Computed properties of Ti2MoRu3 (P4/mmm)

This crystal was modelled from Ti2NbRu3 (P4/mmm; itself made from TiRu by substitution) by replacing Nb by Mo.

PBEsol: plane-wave DFT (VASP), gave the structure
PET-OMAD-S: machine-learned potential, relaxed for itself

Computing times, on virtual CPUs of a shared server
Method | k-points | One run
PBEsol (VASP) | 13×13×4 | 2 min on 1 CPU
PET-OMAD-S | n/a | under 1 s on 1 CPU
One run is the wall time to compute the 6-atom cell from scratch, at fixed geometry with those k-points, plus any analysis of its bands, orbitals and charges, which differs between methods.

A machine-learned potential finds that this structure, once disturbed, distorts and gains at least 10 meV per atom. The plasma energy is the unscreened one, from the bands' slopes on the Fermi surface, which was sampled on a fine grid of its own, and not on the k-mesh. It is not the plasmon's energy, which is shifted by transitions between bands. Among metals that have been measured, Drude fits to optical data mostly come within 10% of such values for simple and noble metals. They are up to about 40% lower for transition metals and their compounds, and lower still for strongly correlated ones. The mean over directions is a root mean square. The product ρλ of resistivity and mean free path follows from the Fermi surface alone, which was sampled on a fine grid of its own, and not on the k-mesh. It assumes one mean free path λ for all electrons, and gives neither ρ nor λ by itself. The smaller it is, the less resistivity a thin film's or wire's surfaces add. As a guide to real films it is rough: among metals that have been measured, fits to resistivity against thickness match it for some, and are larger for most, at times tenfold. The mean over directions is a harmonic one, and can be far from the value in any one direction: here the values in the basal plane and along c differ by a factor of up to 1.8.

data_Ti2MoRu3
_symmetry_space_group_name_H-M 'P4/mmm'
_symmetry_Int_Tables_number 123
_cell_length_a 2.992
_cell_length_b 2.992
_cell_length_c 9.518
_cell_angle_alpha 90
_cell_angle_beta 90
_cell_angle_gamma 90
loop_
_atom_site_label
_atom_site_fract_x
_atom_site_fract_y
_atom_site_fract_z
Ti1 0 0 0.1624
Mo1 0 0 0.5
Ru1 0.5 0.5 0
Ru2 0.5 0.5 0.3187

At 0 K, PET-OMAD-S finds it unstable, with imaginary vibration in a supercell of 24 atoms (down to 138i cm⁻¹).

Formation energy (eV/atom): PBEsol gives −0.419, PET-OMAD-S gives −0.419
Volume per atom (Å³): PBEsol gives 14.20, PET-OMAD-S gives 14.17
Drude plasma energy (mean over directions), in eV: PBEsol gives 4.91
Resistivity times mean free path, ρλ (mean over directions), in 10⁻¹⁶ Ω m²: PBEsol gives 10.2

It has no band gap in PBEsol, and the states at the Fermi level are mainly Ru d and Mo d.